Relaxed structures: Ar

Hydrostatic pressure was applied to Ar. The atoms and the lattice relaxed at each pressure.

Ar (P63/mmc), relaxed in PBEsol+D3(BJ) (GPAW):
{"group": "P6_3/mmc", "cell": {"a": 3.692, "c": 6.03}, "sites": [["Ar", "2c", "1/3", "2/3", 0.25]]}

Ar (P63/mmc), at 2 GPa, relaxed in PBEsol+D3(BJ) (GPAW):
{"group": "P6_3/mmc", "cell": {"a": 3.391, "c": 5.537}, "sites": [["Ar", "2c", "1/3", "2/3", 0.25]]}

Ar (P63/mmc), at 4 GPa, relaxed in PBEsol+D3(BJ) (GPAW):
{"group": "P6_3/mmc", "cell": {"a": 3.275, "c": 5.348}, "sites": [["Ar", "2c", "1/3", "2/3", 0.25]]}

Ar (P63/mmc), at 8 GPa, relaxed in PBEsol+D3(BJ) (GPAW):
{"group": "P6_3/mmc", "cell": {"a": 3.144, "c": 5.135}, "sites": [["Ar", "2c", "1/3", "2/3", 0.25]]}
